Relaxed structures: YScInN3

In YScInN3, one Y atom in 4 was replaced by Zr or Hf. All runs used one cell of 24 atoms, in which the atoms and the lattice relaxed.

Zr substituting for Y in YScInN3 (P3m1), 1 in 4, relaxed in PBEsol (VASP):
{"group": "P3m1", "cell": {"a": 6.594, "c": 7.942}, "sites": [["In", "1b", "1/3", "2/3", 0.6734], ["In", "3d", 0.332, 0.166, 0.6716], ["N", "1a", 0, 0, 0.8396], ["N", "1b", "1/3", "2/3", 0.1541], ["N", "1c", "2/3", "1/3", 0.5079], ["N", "3d", 0.1609, 0.3218, 0.4993], ["N", "3d", 0.3202, 0.1601, 0.1605], ["N", "3d", 0.5001, 0.0002, 0.8425], ["Sc", "1c", "2/3", "1/3", 0.9934], ["Sc", "3d", 0.1669, 0.3338, 0.9958], ["Y", "3d", 0.0006, 0.5003, 0.3335], ["Zr", "1a", 0, 0, 0.3216]]}
